Relaxed structures: Pd5Ag

One point defect at a time was put into Pd5Ag: Pd vacancy (site 2 of 3); Pd vacancy (site 3 of 3); O interstitial. The perfect cell has 54 atoms. Its lattice was held, and the atoms relaxed.

A neutral Pd vacancy (site 2 of 3) in Pd5Ag (P4/mmm), 54-atom cell, relaxed in r2SCAN:
{"group": "P4mm", "cell": {"a": 8.325, "c": 11.908}, "sites": [["Ag", "1b", 0.5, 0.5, 0.5], ["Ag", "4d", 0.1651, 0.1651, 0.4964], ["Ag", "4f", 0.1667, 0.5, 0.4996], ["Pd", "1a", 0, 0, 0.0014], ["Pd", "1a", 0, 0, 0.6712], ["Pd", "1b", 0.5, 0.5, 0.1626], ["Pd", "1b", 0.5, 0.5, 0.8373], ["Pd", "4d", 0.1636, 0.1636, 0.1667], ["Pd", "4d", 0.1662, 0.1662, 0.8372], ["Pd", "4d", 0.3328, 0.3328, 0.0005], ["Pd", "4d", 0.3331, 0.3331, 0.6729], ["Pd", "4d", 0.3332, 0.3332, 0.3267], ["Pd", "4e", 0, 0.3323, 0.0015], ["Pd", "4e", 0, 0.3325, 0.6719], ["Pd", "4e", 0, 0.3326, 0.3262], ["Pd", "4f", 0.1662, 0.5, 0.8374], ["Pd", "4f", 0.1669, 0.5, 0.163]]}

A neutral Pd vacancy (site 2 of 3) in Pd5Ag (P4/mmm), 54-atom cell, relaxed in PBEsol:
{"group": "P4mm", "cell": {"a": 8.261, "c": 11.769}, "sites": [["Ag", "1b", 0.5, 0.5, 0.4999], ["Ag", "4d", 0.1651, 0.1651, 0.4965], ["Ag", "4f", 0.1667, 0.5, 0.4995], ["Pd", "1a", 0, 0, 0.0014], ["Pd", "1a", 0, 0, 0.6713], ["Pd", "1b", 0.5, 0.5, 0.163], ["Pd", "1b", 0.5, 0.5, 0.8371], ["Pd", "4d", 0.1638, 0.1638, 0.1668], ["Pd", "4d", 0.1663, 0.1663, 0.8369], ["Pd", "4d", 0.3328, 0.3328, 0.0005], ["Pd", "4d", 0.333, 0.333, 0.3269], ["Pd", "4d", 0.3331, 0.3331, 0.6727], ["Pd", "4e", 0, 0.3322, 0.3266], ["Pd", "4e", 0, 0.3324, 0.0014], ["Pd", "4e", 0, 0.3326, 0.6717], ["Pd", "4f", 0.1662, 0.5, 0.837], ["Pd", "4f", 0.1667, 0.5, 0.1635]]}

A neutral Pd vacancy (site 3 of 3) in Pd5Ag (P4/mmm), 54-atom cell, relaxed in r2SCAN:
{"group": "P4mm", "cell": {"a": 8.325, "c": 11.908}, "sites": [["Ag", "1a", 0, 0, 0.4992], ["Ag", "4d", 0.3328, 0.3328, 0.4987], ["Ag", "4e", 0, 0.3331, 0.4988], ["Pd", "1a", 0, 0, 0.8376], ["Pd", "1b", 0.5, 0.5, 0.0006], ["Pd", "1b", 0.5, 0.5, 0.3266], ["Pd", "1b", 0.5, 0.5, 0.6725], ["Pd", "4d", 0.1636, 0.1636, 0.0035], ["Pd", "4d", 0.1637, 0.1637, 0.3232], ["Pd", "4d", 0.1668, 0.1668, 0.6732], ["Pd", "4d", 0.333, 0.333, 0.1631], ["Pd", "4d", 0.3334, 0.3334, 0.8381], ["Pd", "4e", 0, 0.3278, 0.1623], ["Pd", "4e", 0, 0.3323, 0.8393], ["Pd", "4f", 0.1662, 0.5, 0.3246], ["Pd", "4f", 0.1662, 0.5, 0.6736], ["Pd", "4f", 0.1664, 0.5, 0.0018]]}

A neutral Pd vacancy (site 3 of 3) in Pd5Ag (P4/mmm), 54-atom cell, relaxed in PBEsol:
{"group": "P4mm", "cell": {"a": 8.261, "c": 11.769}, "sites": [["Ag", "1a", 0, 0, 0.4991], ["Ag", "4d", 0.3328, 0.3328, 0.4988], ["Ag", "4e", 0, 0.3331, 0.4988], ["Pd", "1a", 0, 0, 0.8375], ["Pd", "1b", 0.5, 0.5, 0.0005], ["Pd", "1b", 0.5, 0.5, 0.3266], ["Pd", "1b", 0.5, 0.5, 0.6724], ["Pd", "4d", 0.1637, 0.1637, 0.0034], ["Pd", "4d", 0.1637, 0.1637, 0.3235], ["Pd", "4d", 0.1668, 0.1668, 0.6731], ["Pd", "4d", 0.3328, 0.3328, 0.1634], ["Pd", "4d", 0.3332, 0.3332, 0.8377], ["Pd", "4e", 0, 0.3282, 0.1628], ["Pd", "4e", 0, 0.3325, 0.8387], ["Pd", "4f", 0.1662, 0.5, 0.325], ["Pd", "4f", 0.1662, 0.5, 0.6733], ["Pd", "4f", 0.1663, 0.5, 0.0016]]}

A neutral O interstitial in Pd5Ag (P4/mmm), 54-atom cell, relaxed in r2SCAN:
{"group": "P4mm", "cell": {"a": 8.325, "c": 11.908}, "sites": [["Ag", "1a", 0, 0, 0.4807], ["Ag", "4d", 0.3343, 0.3343, 0.4976], ["Ag", "4e", 0, 0.3334, 0.4985], ["O", "1a", 0, 0, 0.6742], ["Pd", "1a", 0, 0, 0.1638], ["Pd", "1a", 0, 0, 0.8483], ["Pd", "1b", 0.5, 0.5, 0.0017], ["Pd", "1b", 0.5, 0.5, 0.3256], ["Pd", "1b", 0.5, 0.5, 0.6719], ["Pd", "4d", 0.168, 0.168, 0.0032], ["Pd", "4d", 0.1694, 0.1694, 0.3235], ["Pd", "4d", 0.177, 0.177, 0.6736], ["Pd", "4d", 0.3342, 0.3342, 0.1627], ["Pd", "4d", 0.335, 0.335, 0.8393], ["Pd", "4e", 0, 0.3343, 0.1627], ["Pd", "4e", 0, 0.3355, 0.8398], ["Pd", "4f", 0.1664, 0.5, 0.3263], ["Pd", "4f", 0.1667, 0.5, 0.0013], ["Pd", "4f", 0.1678, 0.5, 0.6721]]}

A neutral O interstitial in Pd5Ag (P4/mmm), 54-atom cell, relaxed in PBEsol:
{"group": "P4mm", "cell": {"a": 8.261, "c": 11.769}, "sites": [["Ag", "1a", 0, 0, 0.4816], ["Ag", "4d", 0.3344, 0.3344, 0.4976], ["Ag", "4e", 0, 0.3334, 0.4986], ["O", "1a", 0, 0, 0.675], ["Pd", "1a", 0, 0, 0.1639], ["Pd", "1a", 0, 0, 0.8485], ["Pd", "1b", 0.5, 0.5, 0.0016], ["Pd", "1b", 0.5, 0.5, 0.3257], ["Pd", "1b", 0.5, 0.5, 0.6721], ["Pd", "4d", 0.1681, 0.1681, 0.0032], ["Pd", "4d", 0.1692, 0.1692, 0.3238], ["Pd", "4d", 0.1768, 0.1768, 0.6729], ["Pd", "4d", 0.3342, 0.3342, 0.1631], ["Pd", "4d", 0.3348, 0.3348, 0.839], ["Pd", "4e", 0, 0.3344, 0.1631], ["Pd", "4e", 0, 0.3351, 0.8391], ["Pd", "4f", 0.1664, 0.5, 0.3265], ["Pd", "4f", 0.1666, 0.5, 0.0012], ["Pd", "4f", 0.1677, 0.5, 0.6721]]}
